PtGaAl (R-3m)

This crystal was modelled from AuGaAl (R-3m; itself made from AuGa2 by substitution) by replacing Au by Pt.

PBEsol: plane-wave DFT (GPAW), gave the structure
PET-OMat-S: machine-learned potential, relaxed for itself

Computing times, on virtual CPUs of a shared server
Method | k-points | One run
PBEsol (GPAW) | 10×10×10 | 3.5 min on 4 CPUs
LAK (VASP) | 10×10×10 | not given
PET-OMat-S | n/a | under 1 s on 1 CPU
One run is the wall time to compute the 6-atom cell from scratch, at fixed geometry with those k-points, plus any analysis of its bands, orbitals and charges, which differs between methods.

The density of states is a broadened average over interpolated bands, and can be 20% or more from the value at the Fermi level itself.

{"space_group": "R-3m (No. 166, hexagonal axes)", "abc_angstrom": [4.183, 4.183, 20.493], "angles": [90, 90, 120], "sites": [["Al", "6c", 0, 0, 0.3749], ["Ga", "6c", 0, 0, 0.1247], ["Pt", "6c", 0, 0, 0.2513]]}

At 0 K, PET-OMat-S finds no imaginary vibration in a supercell of 24 atoms.

Property | PBEsol | PET-OMat-S
Formation energy (eV/atom) | −0.732 | −0.745
Volume per atom (Å³) | 17.26 | 17.76
Bulk modulus (GPa) | n/a | 110
Density of states at E_F (states/eV per atom) | 0.38 | n/a

It has no band gap in PBEsol.